Relaxed structures: ZnSnO3

Films of ZnSnO3 with (001) faces were cut to different thicknesses. Each has the bulk's composition, and bare surfaces. Indices refer to the conventional cell of the ordered crystal (C2/m). The in-plane lattice was held at the bulk's, and all atoms relaxed.

The (001) surface of ZnSnO3 (C2/m), 6.0 Å film, relaxed in PBE (GPAW):
10
Lattice="3.2647 0 0 -1.6323 6.5068 0 0 0 17.6964" pbc="T T F"
O 0 2.184 6.476
O 0 6.142 7.227
Sn 1.632 1.691 7.527
Zn 1.632 5.202 7.469
O 1.632 3.61 8.596
O 0 1.386 9.101
Sn 0 3.305 10.169
Zn 1.632 6.301 10.227
O 0 5.36 10.47
O 1.632 2.812 11.221

The (001) surface of ZnSnO3 (C2/m), 12.0 Å film, relaxed in PBE (GPAW):
20
Lattice="3.2647 0 0 -1.6323 6.5068 0 0 0 23.6826" pbc="T T F"
O 0 2.205 6.494
O 0 6.189 7.21
Sn 1.632 1.707 7.528
Zn 1.632 5.307 7.58
O 1.632 3.627 8.578
O 0 1.468 9.165
Sn 0 3.406 10.041
O 0 5.419 10.212
Zn 1.632 6.455 10.516
O 1.632 3.007 11.245
O 0 0.479 12.438
Zn 1.632 3.538 13.167
O 0 4.574 13.471
Sn 1.632 0.079 13.642
O 1.632 2.017 14.518
O 1.632 6.365 15.105
Zn 1.632 4.685 16.103
Sn 0 1.778 16.155
O 0 3.804 16.473
O 1.632 1.281 17.189

The (001) surface of ZnSnO3 (C2/m), 18.0 Å film, relaxed in PBE (GPAW):
30
Lattice="3.2647 0 0 -1.6323 6.5068 0 0 0 29.6687" pbc="T T F"
O 0 2.198 6.509
O 0 6.182 7.218
Sn 1.632 1.699 7.542
Zn 1.632 5.303 7.587
O 1.632 3.624 8.587
O 0 1.462 9.179
Sn 0 3.406 10.048
O 0 5.42 10.222
Zn 1.632 6.455 10.544
O 1.632 2.991 11.246
O 0 0.483 12.476
Zn 1.632 3.581 13.149
O 0 4.588 13.389
Sn 1.632 0.055 13.67
O 1.632 2.04 14.499
O 1.632 6.442 15.17
Sn 0 1.919 15.999
O 0 3.894 16.28
Zn 1.632 4.901 16.519
O 1.632 1.492 17.192
O 1.632 5.491 18.423
Zn 1.632 2.027 19.125
O 0 3.062 19.447
Sn 0 5.076 19.621
O 1.632 0.512 20.489
O 1.632 4.857 21.082
Sn 0 0.275 22.126
Zn 1.632 3.179 22.081
O 0 2.299 22.451
O 0 6.284 23.16
